Crystal record: VCoSi2 (P4/mmm)

VCoSi2 was built from ZrTiSi2 (Pmm2; itself made from TiSi by substitution) by replacing Zr by Hf, then replacing Ti by Co, then replacing Hf by V.

PBEsol: plane-wave DFT (VASP), gave the structure
PET-OMat-S: machine-learned potential, relaxed for itself
r2SCAN: meta-GGA DFT (our DFT code), relaxed for itself
PBE: plane-wave DFT (our DFT code), relaxed for itself

Computing times, on virtual CPUs of a shared Intel Xeon (Granite Rapids) server
Method | k-points | One run
PBEsol (VASP) | 9×9×9 | not given
PBE (our DFT code) | 9×9×9 | 8.8 s on 1 CPU
r2SCAN (our DFT code) | 9×9×9 | 22 s on 1 CPU
PET-OMat-S | n/a | under 1 s on 1 CPU
One run is the wall time to compute the 4-atom cell from scratch, at fixed geometry with those k-points, plus any analysis of its bands, orbitals and charges, which differs between methods.

A machine-learned potential finds that this structure, once disturbed, distorts and gains at least 71 meV per atom. The density of states is a broadened average over interpolated bands, and can be 20% or more from the value at the Fermi level itself. The properties listed below are for a state with no moment on Co. The Fermi velocity is from interpolated bands, which at times puts it 10 to 20% too low.

{"space_group": "P4/mmm (No. 123)", "abc_angstrom": [3.783, 3.783, 3.2], "angles": [90, 90, 90], "sites": [["Si", "2e", 0, 0.5, 0.5], ["Co", "1c", 0.5, 0.5, 0], ["V", "1a", 0, 0, 0]]}

Formation energy (eV/atom): PBEsol gives −0.440, PET-OMat-S gives −0.341, r2SCAN gives −0.269, PBE gives −0.333
Volume per atom (Å³): PBEsol gives 11.45, PET-OMat-S gives 11.83, r2SCAN gives 11.47, PBE gives 11.81
Bulk modulus (GPa): PET-OMat-S gives 181
Density of states at E_F (states/eV per atom): PBEsol gives 0.83, r2SCAN gives 0.74, PBE gives 0.88
Mean Fermi velocity (10⁵ m/s): PBEsol gives 2.0, r2SCAN gives 2.4, PBE gives 1.9

It has no band gap in PBEsol, and the states at the Fermi level are mainly V d and Co d.

At 0 K, PET-OMat-S finds it unstable, with imaginary vibration in a supercell of 64 atoms (down to 121i cm⁻¹).